La2Ba2S3OCl2 (Pm)

This crystal was modelled from LaPbO2Cl (P21/m) by replacing 75% of the O by S in an ordered pattern, then replacing Pb by Ba.

Method
Our DFT code relaxed the cell in PBEsol, with our DFT code's soft PAW datasets, plane waves to 420 eV, Gaussian smearing of 0.02 eV. A copy was also relaxed with the hybrid HSE06 (our DFT code) and the machine-learned potential MACE-MPA-0.

Computing times, on virtual CPUs of a shared Intel Xeon server
Method | k-points | One run
PBEsol (our DFT code) | 4×6×3 | 2.9 min on 1 CPU
r2SCAN (our DFT code) | 4×6×3 | 1.7 min on 2 CPUs
B3LYP (VASP) | 2×4×2 | not given
HSE06 (our DFT code) | 3×4×2 | 3.5 min on 2 CPUs
MACE-MPA-0 | n/a | under 1 s on 1 CPU
One run is the wall time to compute the 10-atom cell from scratch, at fixed geometry with those k-points, plus any analysis of its bands, orbitals and charges, which differs between methods. Semilocal runs correct the energies, forces and stresses of HSE06 (our DFT code) for a coarse k-mesh, and a single run's time leaves them out.

An atom moved by 1.4 Å as the cell relaxed, so its bonds may not be those that it was built with. The cell's proportions changed by 31% as it relaxed. A machine-learned potential finds that this structure, once disturbed, distorts and gains at least 74 meV per atom. The formation energy's elemental references include the S8 molecule. The HSE06 k-mesh is coarse, which can put its gap about 0.05 eV off.

Structure
The crystal is monoclinic (Pm). Its primitive cell in extended XYZ format, in Å:
10
Lattice="6.6601 0 0.8869 0 4.5302 0 -1.1206 0 10.4621" pbc="T T T"
O 6.477 3.398 1.884
S -0.908 1.133 9.246
S 0.115 3.398 6.75
S 5.38 1.133 4.494
Cl 3.154 3.398 1.935
Cl 2.441 1.133 9.708
La 0.375 3.398 9.849
La 5.246 1.133 1.765
Ba 0.592 3.398 3.689
Ba 4.826 1.133 7.427

Properties
Band gap (eV): PBEsol gives 2.37, HSE06 gives 3.33
Formation energy (eV/atom): PBEsol gives −2.300, HSE06 gives −2.449, MACE-MPA-0 gives −2.328
Volume per atom (Å³): PBEsol gives 32.02, HSE06 gives 33.64, MACE-MPA-0 gives 33.90
Harmonic-mean electron mass (m_e): PBEsol gives 0.622, HSE06 gives 0.578
Mean electronic permittivity: PBEsol gives 4.14

In PBEsol the gap is nearly direct; the valence edge is mainly S p.

Stability
At 0 K, PBEsol finds it unstable, with imaginary vibration at the zone centre (down to 83i cm⁻¹).